Trigonal In2GaAlO6 from first principles

The starting structure is that of Al2O3 (R-3c), with 1/2 of the Al replaced by In and 1/4 of the Al replaced by Ga in one ordered arrangement.

How was it computed?
PBEsol: plane-wave DFT (our DFT code), gave the structure
G0W0@PBE: many-body GW (VASP), at the PBEsol geometry
SevenNet-0+D3(BJ): machine-learned potential, relaxed for itself

Computing times, on virtual CPUs of a shared Intel Xeon (Granite Rapids) server
Method | k-points | One run
PBEsol (our DFT code) | 6×6×6 | 80 s on 1 CPU
r2SCAN (our DFT code) | 6×6×6 | 38 s on 1 CPU
HSE03 (VASP) | 3×3×3 | not given
G0W0@PBE (VASP) | 3×3×3 | not given
SevenNet-0+D3(BJ) | n/a | under 1 s on 1 CPU
One run is the wall time to compute the 10-atom cell from scratch, at fixed geometry with those k-points, plus any analysis of its bands, orbitals and charges, which differs between methods.

The G0W0@PBE gap is rough, as its k-mesh is coarse.

Where are the atoms?
{"space_group": "R3 (No. 146, hexagonal axes)", "abc_angstrom": [5.232, 5.232, 13.752], "angles": [90, 90, 120], "sites": [["O", "9b", 0.6617, 0.057, 0.0862], ["O", "9b", 0.3361, 0.012, 0.25], ["Al", "3a", 0, 0, 0.8509], ["Ga", "3a", 0, 0, 0.642], ["In", "3a", 0, 0, 0.1413], ["In", "3a", 0, 0, 0.3571]]}

Al has 6 O at 1.93 to 1.97 Å; In has 6 O at 2.08 to 2.28 Å; Ga has 6 O at 1.97 to 2.09 Å.

What does the calculation predict?
Property | PBEsol | G0W0@PBE | SevenNet-0+D3(BJ)
Band gap (eV) | 2.06 | 3.68 | n/a
Formation energy (eV/atom) | −2.008 | n/a | −2.041
Volume per atom (Å³) | 10.87 | n/a | 11.06
Bulk modulus (GPa) | 195 | n/a | 183
Harmonic-mean electron mass (m_e) | 0.221 | n/a | n/a
Shear modulus (GPa) | 82 | n/a | 72

In PBEsol the gap is indirect; the valence edge is mainly O p; the conduction edge is mainly In s and O s.

What is known of its stability?
At 0 K, PBEsol finds no imaginary vibration at the zone centre.